Relaxed structures: Ga3Al2P4Sb

In Ga3Al2P4Sb, every P atom was replaced by N or As. Each began in the structure of Ga3Al2P4Sb, and the atoms and the lattice relaxed within its symmetry.

Ga3Al2P4Sb (Cm), relaxed in r2SCAN (VASP):
{"group": "Cm", "cell": {"a": 13.115, "b": 3.956, "c": 9.685, "beta": 119.55}, "sites": [["Al", "2a", 0.1182, 0.5, 0.404], ["Al", "2a", 0.1971, 0, 0.796], ["Ga", "2a", 0.2841, 0.5, 0.1734], ["Ga", "2a", 0.4045, 0, 0.6228], ["Ga", "2a", 0.4964, 0.5, 0.0034], ["P", "2a", 0.0037, 0, 0.763], ["P", "2a", 0.0952, 0.5, 0.1451], ["P", "2a", 0.205, 0, 0.555], ["P", "2a", 0.2945, 0.5, 0.9369], ["Sb", "2a", 0.4013, 0, 0.3504]]}

Ga3Al2P4Sb (Cm), relaxed in PBEsol (VASP):
{"group": "Cm", "cell": {"a": 13.084, "b": 3.949, "c": 9.667, "beta": 119.54}, "sites": [["Al", "2a", 0.3031, 0.5, 0.204], ["Al", "2a", 0.3815, 0, 0.5963], ["Ga", "2a", 0.0037, 0, 0.9965], ["Ga", "2a", 0.0954, 0.5, 0.3767], ["Ga", "2a", 0.216, 0, 0.8269], ["P", "2a", 0.2051, 0, 0.0628], ["P", "2a", 0.2948, 0.5, 0.445], ["P", "2a", 0.405, 0, 0.8558], ["P", "2a", 0.4967, 0.5, 0.2368], ["Sb", "2a", 0.0988, 0.5, 0.6492]]}

Ga3Al2N4Sb (Cm), relaxed in r2SCAN (VASP):
{"group": "Cm", "cell": {"a": 11.304, "b": 3.31, "c": 8.308, "beta": 120.22}, "sites": [["Al", "2a", 0.1521, 0.5, 0.4165], ["Al", "2a", 0.1922, 0, 0.7816], ["Ga", "2a", 0.2459, 0.5, 0.1149], ["Ga", "2a", 0.4162, 0, 0.6626], ["Ga", "2a", 0.487, 0.5, 0.0121], ["N", "2a", 0.0184, 0, 0.7922], ["N", "2a", 0.0861, 0.5, 0.1484], ["N", "2a", 0.2148, 0, 0.5633], ["N", "2a", 0.28, 0.5, 0.9053], ["Sb", "2a", 0.4073, 0, 0.3531]]}

Ga3Al2N4Sb (Cm), relaxed in PBEsol (VASP):
{"group": "Cm", "cell": {"a": 11.369, "b": 3.202, "c": 8.421, "beta": 119.99}, "sites": [["Al", "2a", 0.1568, 0.5, 0.4161], ["Al", "2a", 0.1897, 0, 0.7758], ["Ga", "2a", 0.2371, 0.5, 0.1015], ["Ga", "2a", 0.4162, 0, 0.6661], ["Ga", "2a", 0.4847, 0.5, 0.0134], ["N", "2a", 0.0196, 0, 0.7966], ["N", "2a", 0.086, 0.5, 0.1512], ["N", "2a", 0.2164, 0, 0.5639], ["N", "2a", 0.2824, 0.5, 0.9061], ["Sb", "2a", 0.4111, 0, 0.3594]]}

Ga3Al2As4Sb (Cm), relaxed in r2SCAN (VASP):
{"group": "Cm", "cell": {"a": 13.527, "b": 4.081, "c": 9.985, "beta": 119.55}, "sites": [["Al", "2a", 0.3018, 0.5, 0.2024], ["Al", "2a", 0.3875, 0, 0.5971], ["As", "2a", 0.2038, 0, 0.0591], ["As", "2a", 0.2968, 0.5, 0.4464], ["As", "2a", 0.4033, 0, 0.8534], ["As", "2a", 0.4973, 0.5, 0.2412], ["Ga", "2a", 0.0025, 0, 0.9979], ["Ga", "2a", 0.0972, 0.5, 0.3848], ["Ga", "2a", 0.2105, 0, 0.8176], ["Sb", "2a", 0.0993, 0.5, 0.6499]]}

Ga3Al2As4Sb (Cm), relaxed in PBEsol (VASP):
{"group": "Cm", "cell": {"a": 13.514, "b": 4.079, "c": 9.978, "beta": 119.56}, "sites": [["Al", "2a", 0.3019, 0.5, 0.2023], ["Al", "2a", 0.3876, 0, 0.5975], ["As", "2a", 0.2034, 0, 0.0586], ["As", "2a", 0.2967, 0.5, 0.4465], ["As", "2a", 0.4033, 0, 0.8541], ["As", "2a", 0.4978, 0.5, 0.2414], ["Ga", "2a", 0.0025, 0, 0.9978], ["Ga", "2a", 0.0971, 0.5, 0.3848], ["Ga", "2a", 0.2102, 0, 0.8174], ["Sb", "2a", 0.0994, 0.5, 0.6497]]}

Ga3Al2As4Sb (Cm), held on the lattice of Ga3Al2P4Sb, relaxed in r2SCAN (VASP):
{"group": "Cm", "cell": {"a": 13.115, "b": 3.956, "c": 9.685, "beta": 119.55}, "sites": [["Al", "2a", 0.1133, 0.5, 0.4029], ["Al", "2a", 0.1977, 0, 0.797], ["As", "2a", 0.0028, 0, 0.7596], ["As", "2a", 0.0963, 0.5, 0.1461], ["As", "2a", 0.203, 0, 0.5534], ["As", "2a", 0.296, 0.5, 0.9399], ["Ga", "2a", 0.2893, 0.5, 0.1815], ["Ga", "2a", 0.4032, 0, 0.6161], ["Ga", "2a", 0.4972, 0.5, 0.0028], ["Sb", "2a", 0.4013, 0, 0.3509]]}

Ga3Al2As4Sb (Cm), held on the lattice of Ga3Al2P4Sb, relaxed in PBEsol (VASP):
{"group": "Cm", "cell": {"a": 13.084, "b": 3.95, "c": 9.667, "beta": 119.54}, "sites": [["Al", "2a", 0.1133, 0.5, 0.4025], ["Al", "2a", 0.1975, 0, 0.797], ["As", "2a", 0.0024, 0, 0.7596], ["As", "2a", 0.0962, 0.5, 0.1453], ["As", "2a", 0.2033, 0, 0.5534], ["As", "2a", 0.2962, 0.5, 0.9402], ["Ga", "2a", 0.2894, 0.5, 0.1816], ["Ga", "2a", 0.4035, 0, 0.6163], ["Ga", "2a", 0.4972, 0.5, 0.0029], ["Sb", "2a", 0.4012, 0, 0.3512]]}
